Relaxed structures: Sr5Sb3O12

In Sr5Sb3O12, a fraction x of the Sb atoms was replaced by P. Every composition used one cell of 20 atoms with 3 of these sites, and the atoms and the lattice relaxed.

Sr5Sb3O12 (P-1), unstable to distortion according to a learned potential, relaxed in PBEsol (SIESTA):
{"group": "P-1", "cell": {"a": 5.852, "b": 5.979, "c": 8.323, "alpha": 89.68, "beta": 89.88, "gamma": 89.96}, "sites": [["O", "2i", 0.0938, 0.0343, 0.2748], ["O", "2i", 0.213, 0.2779, 0.558], ["O", "2i", 0.2182, 0.3263, 0.9592], ["O", "2i", 0.2815, 0.7859, 0.5514], ["O", "2i", 0.3307, 0.7815, 0.9558], ["O", "2i", 0.4064, 0.5336, 0.2516], ["Sb", "1b", 0, 0, 0.5], ["Sb", "1e", 0.5, 0.5, 0], ["Sb", "1h", 0.5, 0.5, 0.5], ["Sr", "1a", 0, 0, 0], ["Sr", "2i", 0.0138, 0.5467, 0.7554], ["Sr", "2i", 0.4914, 0.0446, 0.7541]]}

Sr5Sb2PO12 (P-1), unstable to distortion according to a learned potential, relaxed in PBEsol (SIESTA):
{"group": "P-1", "cell": {"a": 5.705, "b": 5.784, "c": 8.31, "alpha": 90.47, "beta": 90.04, "gamma": 90.44}, "sites": [["O", "2i", 0.0109, 0.9341, 0.2668], ["O", "2i", 0.1941, 0.3564, 0.0209], ["O", "2i", 0.2667, 0.2915, 0.4608], ["O", "2i", 0.2858, 0.73, 0.5345], ["O", "2i", 0.3533, 0.7997, 0.9711], ["O", "2i", 0.4886, 0.4331, 0.7093], ["P", "1h", 0.5, 0.5, 0.5], ["Sb", "1b", 0, 0, 0.5], ["Sb", "1e", 0.5, 0.5, 0], ["Sr", "1a", 0, 0, 0], ["Sr", "2i", 0.0213, 0.4976, 0.7366], ["Sr", "2i", 0.4835, 0.0004, 0.2647]]}

Sr5SbP2O12 (P2/m), unstable to distortion according to a learned potential, relaxed in PBEsol (SIESTA):
{"group": "P2/m", "cell": {"a": 5.663, "b": 5.556, "c": 7.909, "beta": 90.98}, "sites": [["O", "2m", 0.0533, 0, 0.2948], ["O", "2n", 0.4346, 0.5, 0.2354], ["O", "4o", 0.2255, 0.2306, 0.5372], ["O", "4o", 0.2925, 0.2857, 0.9721], ["P", "1c", 0, 0, 0.5], ["P", "1e", 0.5, 0.5, 0], ["Sb", "1h", 0.5, 0.5, 0.5], ["Sr", "1a", 0, 0, 0], ["Sr", "2m", 0.4994, 0, 0.757], ["Sr", "2n", 0.0088, 0.5, 0.7506]]}
